Relaxed structures: Hf2Ni2Si3

In Hf2Ni2Si3, one Si atom in 12 (3-fold site) was replaced by Ge or As. All runs used one cell of 28 atoms, in which the atoms and the lattice relaxed.

Hf2Ni2Si3 (P21/m), relaxed in r2SCAN:
{"group": "P2_1/m", "cell": {"a": 3.826, "b": 6.373, "c": 8.44, "beta": 103.1}, "sites": [["Hf", "2e", 0.0512, 0.25, 0.1025], ["Hf", "2e", 0.1553, 0.75, 0.3106], ["Ni", "4f", 0.3066, 0.5532, 0.6131], ["Si", "2e", 0.2217, 0.25, 0.4435], ["Si", "4f", 0.4347, 0.0623, 0.8693]]}

Hf2Ni2Si3 (P21/m), relaxed in PBEsol:
{"group": "P2_1/m", "cell": {"a": 3.811, "b": 6.351, "c": 8.417, "beta": 103.08}, "sites": [["Hf", "2e", 0.0514, 0.25, 0.103], ["Hf", "2e", 0.1549, 0.75, 0.3099], ["Ni", "4f", 0.3063, 0.5535, 0.6124], ["Si", "2e", 0.2218, 0.25, 0.4438], ["Si", "4f", 0.4345, 0.0619, 0.869]]}

Hf2Ni2Si3 (P21/m), relaxed in HSE06:
{"group": "P2_1/m", "cell": {"a": 3.845, "b": 6.356, "c": 8.449, "beta": 103.15}, "sites": [["Hf", "2e", 0.0512, 0.75, 0.1023], ["Hf", "2e", 0.1561, 0.25, 0.3122], ["Ni", "4f", 0.3074, 0.0534, 0.615], ["Si", "2e", 0.2217, 0.75, 0.4433], ["Si", "4f", 0.4344, 0.5624, 0.8688]]}

Hf2Ni2Si3 (P21/m), relaxed in HSE12:
{"group": "P2_1/m", "cell": {"a": 3.844, "b": 6.341, "c": 8.437, "beta": 103.16}, "sites": [["Hf", "2e", 0.051, 0.75, 0.1018], ["Hf", "2e", 0.1565, 0.25, 0.313], ["Ni", "4f", 0.3077, 0.0533, 0.6156], ["Si", "2e", 0.2215, 0.75, 0.443], ["Si", "4f", 0.4344, 0.5625, 0.8687]]}

Ge substituting for Si (3-fold site) in Hf2Ni2Si3 (P21/m), 1 in 12, relaxed in r2SCAN:
28
Lattice="-3.8325 0.0029 6.382 -3.8322 -0.0029 -6.3819 -1.9162 -8.2464 -0.0037" pbc="T T T"
Hf -5.754 -5.683 -4.799
Si -3.834 -3.661 -4.796
Hf -3.877 -0.837 -4.817
Si -3.832 -7.12 -3.577
Ni -5.747 -3.187 -3.531
Ni -3.838 -5.027 -2.844
Si -5.748 -1.076 -2.787
Hf -5.773 -7.38 -1.592
Si -5.751 -4.588 -1.587
Hf -3.841 -2.568 -1.579
Si -5.749 -1.075 -0.386
Si -1.915 -1.07 -0.403
Ni -7.661 -5.074 -0.337
Ni -3.837 -5.052 -0.331
Ni -5.748 -3.18 0.341
Ni -1.916 -3.172 0.34
Si -7.667 -7.177 0.413
Si -3.83 -7.166 0.378
Hf -5.744 -5.689 1.58
Si -3.83 -3.652 1.594
Hf -3.787 -0.832 1.564
Si -3.833 -7.166 2.785
Ni -5.748 -3.309 2.855
Ni -3.829 -5.058 3.534
Ge -5.748 -1.102 3.53
Hf -5.725 -7.386 4.793
Si -5.747 -4.593 4.813
Hf -3.823 -2.571 4.798

Ge substituting for Si (3-fold site) in Hf2Ni2Si3 (P21/m), 1 in 12, relaxed in PBEsol:
28
Lattice="-3.8174 0.0022 6.3584 -3.8171 -0.0022 -6.3582 -1.9086 -8.2232 -0.0027" pbc="T T T"
Hf -5.731 -5.672 -4.779
Si -3.819 -3.651 -4.779
Hf -3.858 -0.839 -4.798
Si -3.817 -7.097 -3.559
Ni -5.724 -3.184 -3.52
Ni -3.822 -5.006 -2.831
Si -5.726 -1.075 -2.78
Hf -5.748 -7.357 -1.586
Si -5.728 -4.572 -1.581
Hf -3.825 -2.553 -1.575
Si -5.727 -1.075 -0.384
Si -1.907 -1.07 -0.4
Ni -7.631 -5.054 -0.337
Ni -3.822 -5.031 -0.332
Ni -5.725 -3.177 0.344
Ni -1.909 -3.17 0.341
Si -7.637 -7.155 0.409
Si -3.815 -7.143 0.376
Hf -5.721 -5.679 1.577
Si -3.815 -3.644 1.589
Hf -3.776 -0.835 1.559
Si -3.818 -7.144 2.778
Ni -5.726 -3.3 2.844
Ni -3.814 -5.038 3.524
Ge -5.726 -1.102 3.513
Hf -5.704 -7.364 4.774
Si -5.725 -4.58 4.796
Hf -3.809 -2.557 4.778

Ge substituting for Si (3-fold site) in Hf2Ni2Si3 (P21/m), 1 in 12, relaxed in HSE06:
28
Lattice="-3.8509 0.0008 6.3639 -3.8507 -0.0007 -6.3638 -1.9253 -8.2546 -0.0009" pbc="T T T"
Hf -5.781 -5.674 -4.786
Si -3.852 -3.66 -4.783
Hf -3.889 -0.833 -4.801
Si -3.851 -7.123 -3.571
Ni -5.775 -3.174 -3.521
Ni -3.858 -5.045 -2.835
Si -5.776 -1.079 -2.779
Hf -5.795 -7.388 -1.589
Si -5.778 -4.593 -1.577
Hf -3.86 -2.584 -1.572
Si -5.777 -1.077 -0.387
Si -1.924 -1.079 -0.398
Ni -7.698 -5.093 -0.337
Ni -3.855 -5.077 -0.333
Ni -5.776 -3.158 0.349
Ni -1.925 -3.162 0.342
Si -7.703 -7.178 0.409
Si -3.849 -7.172 0.382
Hf -5.771 -5.681 1.577
Si -3.848 -3.655 1.587
Hf -3.811 -0.831 1.562
Si -3.851 -7.17 2.779
Ni -5.775 -3.305 2.852
Ni -3.846 -5.077 3.525
Ge -5.776 -1.106 3.525
Hf -5.758 -7.4 4.778
Si -5.775 -4.603 4.803
Hf -3.842 -2.588 4.786

As substituting for Si (3-fold site) in Hf2Ni2Si3 (P21/m), 1 in 12, relaxed in r2SCAN:
28
Lattice="-3.8267 0.0244 6.4013 -3.8255 -0.0232 -6.4006 -1.9117 -8.245 -0.0307" pbc="T T T"
Hf -5.744 -5.708 -4.829
Si -3.83 -3.685 -4.834
Hf -3.878 -0.852 -4.843
Si -3.825 -7.1 -3.581
Ni -5.737 -3.191 -3.563
Ni -3.837 -5.016 -2.86
Si -5.738 -1.085 -2.805
Hf -5.758 -7.37 -1.607
Si -5.743 -4.576 -1.601
Hf -3.827 -2.555 -1.59
Ni -7.644 -5.088 -0.354
Si -5.741 -1.068 -0.4
Si -1.911 -1.058 -0.398
Ni -3.834 -5.049 -0.345
Ni -5.74 -3.165 0.336
Ni -1.91 -3.164 0.319
Si -7.655 -7.186 0.406
Si -3.821 -7.166 0.366
Hf -5.732 -5.701 1.566
Si -3.819 -3.654 1.578
Hf -3.773 -0.827 1.554
Si -3.825 -7.145 2.787
Ni -5.737 -3.341 2.848
Ni -3.817 -5.038 3.536
As -5.739 -1.133 3.475
Hf -5.72 -7.367 4.793
Si -5.736 -4.583 4.824
Hf -3.825 -2.541 4.802

As substituting for Si (3-fold site) in Hf2Ni2Si3 (P21/m), 1 in 12, relaxed in PBEsol:
28
Lattice="-3.8121 0.0215 6.3745 -3.8109 -0.0203 -6.3737 -1.9045 -8.2223 -0.027" pbc="T T T"
Hf -5.721 -5.696 -4.805
Si -3.816 -3.674 -4.813
Hf -3.853 -0.852 -4.818
Si -3.811 -7.077 -3.558
Ni -5.714 -3.188 -3.548
Ni -3.821 -4.993 -2.846
Si -5.716 -1.084 -2.798
Hf -5.732 -7.349 -1.599
Si -5.721 -4.559 -1.593
Hf -3.81 -2.54 -1.586
Ni -7.614 -5.069 -0.353
Si -5.719 -1.067 -0.4
Si -1.904 -1.059 -0.392
Ni -3.82 -5.03 -0.345
Ni -5.717 -3.16 0.339
Ni -1.904 -3.164 0.321
Si -7.626 -7.164 0.405
Si -3.807 -7.143 0.366
Hf -5.711 -5.69 1.564
Si -3.804 -3.647 1.574
Hf -3.768 -0.83 1.553
Si -3.81 -7.125 2.78
Ni -5.715 -3.329 2.837
Ni -3.804 -5.02 3.524
As -5.717 -1.131 3.465
Hf -5.702 -7.35 4.773
Si -5.714 -4.574 4.805
Hf -3.812 -2.53 4.78

As substituting for Si (3-fold site) in Hf2Ni2Si3 (P21/m), 1 in 12, relaxed in HSE06:
28
Lattice="-3.8399 0.0188 6.3881 -3.8386 -0.0182 -6.3873 -1.919 -8.2505 -0.0238" pbc="T T T"
Hf -5.766 -5.7 -4.819
Si -3.843 -3.681 -4.818
Hf -3.879 -0.846 -4.829
Si -3.838 -7.103 -3.582
Ni -5.757 -3.175 -3.554
Ni -3.851 -5.037 -2.853
Si -5.758 -1.086 -2.8
Hf -5.765 -7.38 -1.603
Si -5.762 -4.579 -1.592
Hf -3.84 -2.568 -1.583
Si -5.76 -1.07 -0.4
Si -1.918 -1.071 -0.382
Ni -7.671 -5.099 -0.349
Ni -3.847 -5.071 -0.344
Ni -1.917 -3.164 0.32
Ni -5.76 -3.144 0.346
Si -7.681 -7.182 0.398
Si -3.836 -7.171 0.372
Hf -5.751 -5.692 1.567
Si -3.833 -3.657 1.577
Hf -3.797 -0.828 1.554
Si -3.839 -7.148 2.79
Ni -5.758 -3.325 2.851
Ni -3.829 -5.055 3.531
As -5.759 -1.128 3.487
Hf -5.755 -7.386 4.785
Si -5.756 -4.596 4.815
Hf -3.839 -2.557 4.795

As substituting for Si (3-fold site) in Hf2Ni2Si3 (P21/m), 1 in 12, relaxed in HSE12:
28
Lattice="-3.8379 0.018 6.3735 -3.8363 -0.0176 -6.3726 -1.9181 -8.2379 -0.0228" pbc="T T T"
Hf -5.763 -5.686 -4.809
Si -3.841 -3.673 -4.805
Hf -3.876 -0.84 -4.818
Si -3.836 -7.093 -3.578
Ni -5.754 -3.165 -3.545
Ni -3.849 -5.037 -2.847
Si -5.755 -1.084 -2.793
Hf -5.761 -7.372 -1.599
Si -5.759 -4.576 -1.587
Hf -3.838 -2.571 -1.578
Si -5.757 -1.07 -0.399
Si -1.917 -1.071 -0.38
Ni -7.667 -5.093 -0.347
Ni -3.844 -5.069 -0.344
Ni -1.915 -3.156 0.319
Ni -5.758 -3.133 0.348
Si -7.677 -7.169 0.395
Si -3.834 -7.16 0.373
Hf -5.748 -5.678 1.564
Si -3.832 -3.649 1.574
Hf -3.796 -0.824 1.55
Si -3.838 -7.136 2.785
Ni -5.755 -3.313 2.847
Ni -3.827 -5.052 3.523
As -5.756 -1.124 3.484
Hf -5.754 -7.379 4.774
Si -5.753 -4.592 4.804
Hf -3.836 -2.56 4.785
